Relaxed structures: MgTiCo6C2

One point defect at a time was put into MgTiCo6C2: C vacancy; Ti-on-Mg antisite; Ti-on-Co antisite (site 1 of 3). The perfect cell has 40 atoms. Its lattice was held, and the atoms relaxed.

A neutral C vacancy in MgTiCo6C2 (P4/mmm), 40-atom cell, spin-polarized, relaxed in PBEsol:
{"group": "I4mm", "cell": {"a": 7.42, "c": 14.912}, "sites": [["C", "2a", 0, 0, 0.1267], ["C", "2a", 0, 0, 0.611], ["C", "2a", 0, 0, 0.8758], ["C", "4b", 0, 0.5, 0.1229], ["C", "4b", 0, 0.5, 0.3761], ["Co", "2a", 0, 0, 0.0009], ["Co", "2a", 0, 0, 0.2524], ["Co", "2a", 0, 0, 0.4883], ["Co", "2a", 0, 0, 0.7486], ["Co", "4b", 0, 0.5, 0.2499], ["Co", "4b", 0, 0.5, 0.4998], ["Co", "8d", 0, 0.2455, 0.3694], ["Co", "8d", 0, 0.2487, 0.6328], ["Co", "8d", 0, 0.2498, 0.8685], ["Co", "8d", 0, 0.2505, 0.132], ["Mg", "8c", 0.2489, 0.2489, 0.4998], ["Ti", "8c", 0.246, 0.246, 0.253]]}

A neutral Ti-on-Mg antisite in MgTiCo6C2 (P4/mmm), 40-atom cell, relaxed in PBEsol:
{"group": "I4/mmm", "cell": {"a": 7.42, "c": 14.912}, "sites": [["C", "16m", 0.2476, 0.2476, 0.3782], ["Co", "8f", 0.25, 0.25, 0.25], ["Co", "8h", 0.2288, 0.2288, 0], ["Co", "16n", 0, 0.2452, 0.1315], ["Co", "16n", 0, 0.2536, 0.3648], ["Mg", "2b", 0, 0, 0.5], ["Mg", "4c", 0, 0.5, 0], ["Ti", "2a", 0, 0, 0], ["Ti", "4d", 0, 0.5, 0.25], ["Ti", "4e", 0, 0, 0.25]]}

A neutral Ti-on-Co antisite (site 1 of 3) in MgTiCo6C2 (P4/mmm), 40-atom cell, relaxed in PBEsol:
{"group": "I4/mmm", "cell": {"a": 7.42, "c": 14.912}, "sites": [["C", "4e", 0, 0, 0.1256], ["C", "4e", 0, 0, 0.368], ["C", "8g", 0, 0.5, 0.1269], ["Co", "2a", 0, 0, 0], ["Co", "4c", 0, 0.5, 0], ["Co", "4d", 0, 0.5, 0.25], ["Co", "4e", 0, 0, 0.2473], ["Co", "16n", 0, 0.2499, 0.1196], ["Co", "16n", 0, 0.2514, 0.3792], ["Mg", "8f", 0.25, 0.25, 0.25], ["Ti", "2b", 0, 0, 0.5], ["Ti", "8h", 0.2417, 0.2417, 0]]}
